Relaxed structures: La4Ti3O12

Biaxial strain was applied to La4Ti3O12 in the (11-20) plane. Positive strain is tensile. The atoms and the rest of the lattice relaxed, so that the only stress is the imposed one.

La4Ti3O12 (R-3), relaxed in r2SCAN (VASP):
{"group": "R-3", "cell": {"a": 5.565, "c": 26.2}, "sites": [["La", "6c", 0, 0, 0.1343], ["La", "6c", 0, 0, 0.2874], ["O", "18f", 0.0007, 0.4408, 0.7079], ["O", "18f", 0.0063, 0.4353, 0.8777], ["Ti", "3a", 0, 0, 0], ["Ti", "6c", 0, 0, 0.4243]]}

La4Ti3O12 (R-3), -1% biaxial strain in the (11-20) plane, relaxed in r2SCAN (VASP):
{"group": "P-1", "cell": {"a": 5.533, "b": 5.534, "c": 9.213, "alpha": 72.66, "beta": 72.7, "gamma": 60.86}, "sites": [["La", "2i", 0.1355, 0.133, 0.5979], ["La", "2i", 0.2884, 0.2863, 0.1376], ["O", "2i", 0.1147, 0.5592, 0.6326], ["O", "2i", 0.1499, 0.7078, 0.8763], ["O", "2i", 0.2687, 0.1482, 0.8763], ["O", "2i", 0.2887, 0.7345, 0.1254], ["O", "2i", 0.3093, 0.8831, 0.3682], ["O", "2i", 0.4416, 0.305, 0.3674], ["Ti", "1a", 0, 0, 0], ["Ti", "2i", 0.4251, 0.424, 0.7259]]}

La4Ti3O12 (R-3), -1% biaxial strain in the (11-20) plane, relaxed in PBEsol (VASP):
{"group": "P-1", "cell": {"a": 5.5, "b": 5.501, "c": 9.125, "alpha": 72.6, "beta": 72.64, "gamma": 60.87}, "sites": [["La", "2i", 0.1353, 0.1326, 0.5987], ["La", "2i", 0.2883, 0.2865, 0.1375], ["O", "2i", 0.113, 0.5601, 0.6318], ["O", "2i", 0.1503, 0.7067, 0.8761], ["O", "2i", 0.2702, 0.1477, 0.876], ["O", "2i", 0.2883, 0.7338, 0.1263], ["O", "2i", 0.3075, 0.8846, 0.3693], ["O", "2i", 0.441, 0.303, 0.3684], ["Ti", "1a", 0, 0, 0], ["Ti", "2i", 0.4256, 0.4243, 0.7247]]}

La4Ti3O12 (R-3), -2% biaxial strain in the (11-20) plane, relaxed in r2SCAN (VASP):
{"group": "P-1", "cell": {"a": 5.501, "b": 5.504, "c": 9.12, "alpha": 72.71, "beta": 72.81, "gamma": 61.73}, "sites": [["La", "2i", 0.1366, 0.1315, 0.5986], ["La", "2i", 0.2894, 0.2856, 0.1373], ["O", "2i", 0.1134, 0.5606, 0.6321], ["O", "2i", 0.1518, 0.7065, 0.8766], ["O", "2i", 0.2705, 0.148, 0.8765], ["O", "2i", 0.2856, 0.7363, 0.1273], ["O", "2i", 0.3117, 0.8821, 0.3696], ["O", "2i", 0.441, 0.3032, 0.368], ["Ti", "1a", 0, 0, 0], ["Ti", "2i", 0.4259, 0.4237, 0.7246]]}

La4Ti3O12 (R-3), -2% biaxial strain in the (11-20) plane, relaxed in PBEsol (VASP):
{"group": "P-1", "cell": {"a": 5.469, "b": 5.472, "c": 9.033, "alpha": 72.65, "beta": 72.74, "gamma": 61.75}, "sites": [["La", "2i", 0.1362, 0.1311, 0.5996], ["La", "2i", 0.2891, 0.2857, 0.1372], ["O", "2i", 0.1116, 0.5615, 0.6314], ["O", "2i", 0.1526, 0.7049, 0.8767], ["O", "2i", 0.2725, 0.1472, 0.8764], ["O", "2i", 0.2844, 0.7358, 0.1285], ["O", "2i", 0.31, 0.8835, 0.3707], ["O", "2i", 0.4407, 0.3009, 0.3689], ["Ti", "1a", 0, 0, 0], ["Ti", "2i", 0.4265, 0.424, 0.7234]]}

La4Ti3O12 (R-3), -3% biaxial strain in the (11-20) plane, relaxed in r2SCAN (VASP):
{"group": "P-1", "cell": {"a": 5.47, "b": 5.475, "c": 9.027, "alpha": 72.76, "beta": 72.92, "gamma": 62.62}, "sites": [["La", "2i", 0.1375, 0.13, 0.5994], ["La", "2i", 0.2902, 0.2849, 0.1371], ["O", "2i", 0.1121, 0.5617, 0.6317], ["O", "2i", 0.1537, 0.7052, 0.877], ["O", "2i", 0.2725, 0.1477, 0.8767], ["O", "2i", 0.2822, 0.738, 0.1293], ["O", "2i", 0.3141, 0.8811, 0.371], ["O", "2i", 0.4406, 0.3013, 0.3685], ["Ti", "1a", 0, 0, 0], ["Ti", "2i", 0.4268, 0.4233, 0.7234]]}

La4Ti3O12 (R-3), -3% biaxial strain in the (11-20) plane, relaxed in PBEsol (VASP):
{"group": "P-1", "cell": {"a": 5.437, "b": 5.443, "c": 8.941, "alpha": 72.71, "beta": 72.86, "gamma": 62.66}, "sites": [["La", "2i", 0.137, 0.1296, 0.6004], ["La", "2i", 0.2901, 0.2851, 0.1369], ["O", "2i", 0.1101, 0.5628, 0.6311], ["O", "2i", 0.1547, 0.7032, 0.8773], ["O", "2i", 0.2747, 0.1467, 0.8767], ["O", "2i", 0.2807, 0.7376, 0.1306], ["O", "2i", 0.3124, 0.8823, 0.372], ["O", "2i", 0.4406, 0.2987, 0.3693], ["Ti", "1a", 0, 0, 0], ["Ti", "2i", 0.4273, 0.4237, 0.7221]]}

La4Ti3O12 (R-3), -3% biaxial strain in the (11-20) plane, other dimensions held, relaxed in r2SCAN (VASP):
{"group": "P-1", "cell": {"a": 5.441, "b": 5.441, "c": 9.027, "alpha": 72.74, "beta": 72.74, "gamma": 61.52}, "sites": [["La", "2i", 0.1355, 0.1312, 0.6], ["La", "2i", 0.289, 0.2862, 0.137], ["O", "2i", 0.1106, 0.567, 0.631], ["O", "2i", 0.1576, 0.7033, 0.877], ["O", "2i", 0.2683, 0.1511, 0.8757], ["O", "2i", 0.285, 0.7402, 0.1286], ["O", "2i", 0.313, 0.8849, 0.3714], ["O", "2i", 0.4352, 0.3054, 0.3697], ["Ti", "1a", 0, 0, 0], ["Ti", "2i", 0.4264, 0.4243, 0.7231]]}

La4Ti3O12 (R-3), -3% biaxial strain in the (11-20) plane, other dimensions held, relaxed in PBEsol (VASP):
{"group": "P-1", "cell": {"a": 5.408, "b": 5.408, "c": 8.941, "alpha": 72.68, "beta": 72.68, "gamma": 61.52}, "sites": [["La", "2i", 0.1349, 0.1308, 0.6012], ["La", "2i", 0.2892, 0.2864, 0.1366], ["O", "2i", 0.1086, 0.568, 0.6302], ["O", "2i", 0.158, 0.702, 0.8769], ["O", "2i", 0.2698, 0.1508, 0.8755], ["O", "2i", 0.2849, 0.7393, 0.1294], ["O", "2i", 0.3112, 0.8864, 0.3723], ["O", "2i", 0.4349, 0.303, 0.3706], ["Ti", "1a", 0, 0, 0], ["Ti", "2i", 0.4268, 0.4249, 0.7217]]}
